Al3Ga3As4Bi2 (Cm)

This crystal was built from Al3As2Sb (Imm2; itself made from AlAs by substitution) by replacing 50% of the Al by Ga in an ordered pattern, then replacing Sb by Bi.

PBE: plane-wave DFT, gave the structure
PET-OMAD-S+D3(BJ): machine-learned potential, relaxed for itself

Computing times, on virtual CPUs of a shared Intel Xeon (Granite Rapids) server
Method | k-points | One run
PBE | 4×4×4 | 4.1 min on 1 CPU
PET-OMAD-S+D3(BJ) | n/a | under 1 s on 1 CPU
One run is the wall time to compute the 12-atom cell from scratch, at fixed geometry with those k-points, plus any analysis of its bands, orbitals and charges, which differs between methods.

Monoclinic, Cm (No. 8), with a = 7.313 Å, b = 12.652 Å, c = 7.310 Å, β = 109.8°
Al 2a (0.022, 0, 0.982), 4b (0.490, 0.3205, 0.508)
Ga 2a (0.513, 0, 0.484), 4b (0.494, 0.1789, 0.008)
As 4b (0.124, 0.3308, 0.376), 4b (0.126, 0.1691, 0.873)
Bi 2a (0.628, 0, 0.879), 2a (0.120, 0, 0.375)

At 0 K, PET-OMAD-S+D3(BJ) finds no imaginary vibration at the zone centre.

Property | PBE | PET-OMAD-S+D3(BJ)
Formation energy (eV/atom) | −0.228 | −0.121
Volume per atom (Å³) | 26.52 | 24.59
Bulk modulus (GPa) | n/a | 60

It has no band gap in PBE.